Relaxed structures: GaAl6P7

One point defect at a time was put into GaAl6P7: Al vacancy (site 2 of 2); Cu interstitial. The perfect cell has 28 atoms. Its lattice was held, and the atoms relaxed.

GaAl6P7 (R3), relaxed in r2SCAN (VASP):
{"group": "R3", "cell": {"a": 10.233, "c": 9.474}, "sites": [["Al", "9b", 0.0478, 0.8097, 0.6669], ["Al", "9b", 0.1428, 0.4285, 0.9999], ["Ga", "3a", 0, 0, 0.9998], ["P", "3a", 0, 0, 0.2499], ["P", "9b", 0.0476, 0.8094, 0.9168], ["P", "9b", 0.143, 0.4286, 0.2499]]}

GaAl6P7 (R3), relaxed in PBEsol (VASP):
{"group": "R3", "cell": {"a": 10.227, "c": 9.469}, "sites": [["Al", "9b", 0.0478, 0.8097, 0.667], ["Al", "9b", 0.1428, 0.4285, 0.9997], ["Ga", "3a", 0, 0, 0.9999], ["P", "3a", 0, 0, 0.2494], ["P", "9b", 0.0474, 0.8098, 0.917], ["P", "9b", 0.1431, 0.4286, 0.2498]]}

GaAl6P7 (R3), relaxed in vdW-DF2 (VASP):
{"group": "R3", "cell": {"a": 10.431, "c": 9.657}, "sites": [["Al", "9b", 0.0475, 0.8096, 0.6663], ["Al", "9b", 0.1424, 0.4285, 0.0004], ["Ga", "3a", 0, 0, 0.9999], ["P", "3a", 0, 0, 0.2527], ["P", "9b", 0.0484, 0.8076, 0.9156], ["P", "9b", 0.1427, 0.4286, 0.2502]]}

A neutral Al vacancy (site 2 of 2) in GaAl6P7 (R3), 28-atom cell, spin-polarized, relaxed in r2SCAN (VASP):
27
Lattice="5.1164 -2.9539 6.316 -5.1164 -2.9539 6.316 0 -5.9079 -6.316" pbc="T T T"
P -0.008 -5.91 -3.956
P -0.737 -8.034 -0.799
P 2.181 -5.481 -0.791
P -1.456 -4.221 -0.795
Al 1.446 -7.572 0.009
Al -2.171 -6.322 0.001
Ga -0.002 -0.011 -0.003
P 1.467 -7.602 2.38
P -2.19 -6.34 2.364
P 0.731 -3.806 2.394
Ga 0.001 -5.912 3.145
Al 2.927 -3.378 3.141
Al -0.737 -2.115 3.134
Al 0.728 -9.707 3.167
Al -2.943 -8.43 3.168
Al 3.672 -7.168 3.166
Al -3.657 -4.663 3.157
P 0.733 -9.699 5.532
P 0.02 -5.911 5.526
P -3.646 -4.623 5.514
P 2.915 -3.358 5.522
Al -0.754 -8.008 6.314
Al 2.225 -5.483 6.32
Al -1.463 -4.241 6.327
P -0.727 -8.017 8.677
P 2.182 -5.489 8.69
P -1.464 -4.214 8.696

A neutral Al vacancy (site 2 of 2) in GaAl6P7 (R3), 28-atom cell, spin-polarized, relaxed in PBEsol (VASP) (doubtful):
27
Lattice="5.1137 -2.9524 6.3126 -5.1137 -2.9524 6.3126 0 -5.9048 -6.3126" pbc="T T T"
P -0.006 -5.905 -3.962
P -0.737 -8.03 -0.802
P 2.095 -5.384 -0.751
P -1.33 -4.187 -0.754
Al 1.459 -7.538 0.001
Al -2.155 -6.281 -0.01
P 0.731 -3.806 2.29
P 1.469 -7.589 2.382
P -2.184 -6.332 2.363
Ga 0.008 -5.885 3.128
Al 2.905 -3.381 3.129
Al -0.72 -2.128 3.119
Al 0.728 -9.702 3.161
Al -2.943 -8.421 3.198
Al 3.673 -7.162 3.196
Al -3.656 -4.666 3.195
P 0.734 -9.701 5.53
P 0.018 -5.906 5.512
P 2.919 -3.355 5.52
P -3.694 -4.751 5.562
Al -0.79 -8.012 6.297
Al 2.239 -5.507 6.307
Al -1.501 -4.244 6.311
Ga -5.088 -2.998 6.298
P -0.725 -8.013 8.668
P 2.181 -5.495 8.687
P -1.47 -4.208 8.691

A neutral Al vacancy (site 2 of 2) in GaAl6P7 (R3), 28-atom cell, spin-polarized, relaxed in vdW-DF2 (VASP):
27
Lattice="5.2155 -3.0112 6.4382 -5.2155 -3.0112 6.4382 0 -6.0224 -6.4382" pbc="T T T"
P -0.005 -6.021 -4.002
P -0.752 -8.183 -0.808
P 2.251 -5.611 -0.813
P -1.516 -4.302 -0.816
Al 1.476 -7.725 0.003
Al -2.214 -6.444 0.001
Ga 0.004 -0.022 0
P 1.509 -7.761 2.41
P -2.256 -6.463 2.402
P 0.752 -3.849 2.415
Al 0.745 -9.895 3.221
Al -2.992 -8.594 3.23
Al 3.743 -7.302 3.228
Ga 0.004 -6.015 3.199
Al -3.731 -4.75 3.225
Al 2.98 -3.439 3.195
Al -0.749 -2.155 3.203
P 0.755 -9.868 5.626
P -3.706 -4.747 5.622
P 2.953 -3.437 5.618
P 0.01 -6.021 5.659
Al -0.762 -8.164 6.445
Al 2.257 -5.591 6.45
Al -1.498 -4.314 6.45
P -0.743 -8.169 8.852
P 2.231 -5.596 8.863
P -1.488 -4.294 8.862

A neutral Cu interstitial in GaAl6P7 (R3), 28-atom cell, relaxed in r2SCAN (VASP):
29
Lattice="5.1164 -2.9539 6.316 -5.1164 -2.9539 6.316 0 -5.9079 -6.316" pbc="T T T"
P 0.08 -5.905 -3.987
P 2.266 -5.47 -0.854
P -0.655 -8.008 -0.849
P -1.357 -4.199 -0.83
Al 1.534 -7.575 -0.099
Al -2.103 -6.339 -0.037
Al 0.856 -3.767 -0.037
P 1.534 -7.579 2.288
P -2.136 -6.319 2.315
P 0.811 -3.769 2.315
Al 0.789 -9.717 3.089
Al -2.846 -8.432 3.103
Al 3.763 -7.15 3.081
Ga 0.04 -5.852 3.066
Al -3.581 -4.622 3.103
Al 2.998 -3.364 3.104
Al -0.659 -2.096 3.106
Cu 1.572 -7.579 4.679
P 0.797 -9.711 5.48
P 0.065 -5.886 5.477
P -3.571 -4.629 5.463
P 2.992 -3.361 5.464
Al -0.685 -8.012 6.28
Al 2.281 -5.439 6.288
Al -1.409 -4.182 6.275
Ga -5.064 -2.999 6.29
P -0.652 -7.995 8.634
P 2.272 -5.473 8.638
P -1.395 -4.212 8.63

A neutral Cu interstitial in GaAl6P7 (R3), 28-atom cell, relaxed in PBEsol (VASP):
29
Lattice="5.1137 -2.9524 6.3126 -5.1137 -2.9524 6.3126 0 -5.9048 -6.3126" pbc="T T T"
P 0.078 -5.9 -3.99
P -0.653 -8.004 -0.851
P 2.265 -5.467 -0.854
P -1.355 -4.197 -0.831
Al 1.535 -7.573 -0.1
Al -2.102 -6.335 -0.036
Al 0.858 -3.765 -0.034
P 1.529 -7.571 2.288
P -2.131 -6.314 2.317
P 0.809 -3.772 2.318
Al 0.79 -9.71 3.089
Al -2.846 -8.426 3.099
Al 3.758 -7.145 3.081
Ga 0.041 -5.852 3.066
Al -3.579 -4.619 3.1
Al 2.997 -3.362 3.102
Al -0.658 -2.095 3.102
Cu 1.566 -7.577 4.68
P 0.795 -9.714 5.481
P 0.064 -5.88 5.467
P -3.573 -4.623 5.461
P 2.998 -3.358 5.462
Al -0.681 -8.008 6.274
Al 2.279 -5.438 6.281
Al -1.409 -4.178 6.273
Ga -5.06 -3 6.289
P -0.65 -7.989 8.628
P 2.27 -5.469 8.632
P -1.395 -4.209 8.627

A neutral Cu interstitial in GaAl6P7 (R3), 28-atom cell, relaxed in vdW-DF2 (VASP):
29
Lattice="5.2155 -3.0112 6.4382 -5.2155 -3.0112 6.4382 0 -6.0224 -6.4382" pbc="T T T"
P 0.081 -6.03 -4.023
P -0.68 -8.149 -0.864
P 2.323 -5.583 -0.868
P -1.352 -4.265 -0.828
Al 1.557 -7.725 -0.122
Al -2.148 -6.441 -0.055
Al 0.901 -3.839 -0.044
P 1.589 -7.754 2.297
P -2.209 -6.454 2.338
P 0.838 -3.813 2.349
Al 0.812 -9.906 3.144
Ga 0.034 -5.966 3.12
Al -2.903 -8.602 3.17
Al 3.842 -7.298 3.153
Al -3.653 -4.722 3.164
Al 3.056 -3.434 3.167
Al -0.677 -2.137 3.175
Cu 1.609 -7.694 4.753
P 0.819 -9.873 5.572
P 0.044 -5.992 5.627
P -3.609 -4.741 5.56
P 3 -3.452 5.558
Al -0.692 -8.167 6.406
Al 2.314 -5.559 6.415
Al -1.44 -4.242 6.405
Ga -5.17 -3.051 6.403
P -0.669 -8.157 8.807
P 2.315 -5.591 8.81
P -1.42 -4.293 8.807
